Relaxed structures: Mo5CrN6

Biaxial strain was applied to Mo5CrN6 in the (001) plane. Positive strain is tensile. Indices refer to the conventional cell of the ordered crystal (C2/m). On the hexagonal axes of the simpler crystal in which Cr and Mo aren't told apart, (001) is of the type {0001}. The atoms and the rest of the lattice relaxed, so that the only stress is the imposed one.

Mo5CrN6 (C2/m), -1% biaxial strain in the (001) plane, relaxed in PBEsol (VASP):
{"group": "C2/m", "cell": {"a": 14.452, "b": 2.784, "c": 5.591, "beta": 90.0}, "sites": [["Cr", "2a", 0, 0, 0], ["Mo", "2c", 0, 0, 0.5], ["Mo", "4i", 0.1642, 0.5, 0.5008], ["Mo", "4i", 0.1659, 0.5, 0.0006], ["N", "4i", 0.0529, 0.5, 0.7637], ["N", "4i", 0.1087, 0, 0.2416], ["N", "4i", 0.2224, 0, 0.7457]]}

Mo5CrN6 (C2/m), -2% biaxial strain in the (001) plane, relaxed in PBEsol (VASP):
{"group": "C2/m", "cell": {"a": 14.306, "b": 2.756, "c": 5.622, "beta": 90.01}, "sites": [["Cr", "2a", 0, 0, 0], ["Mo", "2c", 0, 0, 0.5], ["Mo", "4i", 0.1645, 0.5, 0.5007], ["Mo", "4i", 0.1656, 0.5, 0.0006], ["N", "4i", 0.0528, 0.5, 0.7636], ["N", "4i", 0.1087, 0, 0.242], ["N", "4i", 0.2224, 0, 0.7462]]}

Mo5CrN6 (C2/m), -3% biaxial strain in the (001) plane, relaxed in PBEsol (VASP):
{"group": "C2/m", "cell": {"a": 14.16, "b": 2.727, "c": 5.66, "beta": 90.02}, "sites": [["Cr", "2a", 0, 0, 0], ["Mo", "2c", 0, 0, 0.5], ["Mo", "4i", 0.1648, 0.5, 0.5007], ["Mo", "4i", 0.165, 0.5, 0.0006], ["N", "4i", 0.0528, 0.5, 0.7634], ["N", "4i", 0.1087, 0, 0.2422], ["N", "4i", 0.2225, 0, 0.7467]]}

Mo5CrN6 (C2/m), -3% biaxial strain in the (001) plane, other dimensions held, relaxed in PBEsol (VASP):
{"group": "C2/m", "cell": {"a": 14.16, "b": 2.727, "c": 5.559, "beta": 90.0}, "sites": [["Cr", "2a", 0, 0, 0], ["Mo", "2c", 0, 0, 0.5], ["Mo", "4i", 0.1645, 0.5, 0.4995], ["Mo", "4i", 0.1655, 0.5, 0.9997], ["N", "4i", 0.0525, 0.5, 0.2362], ["N", "4i", 0.1085, 0, 0.7581], ["N", "4i", 0.2225, 0, 0.2536]]}
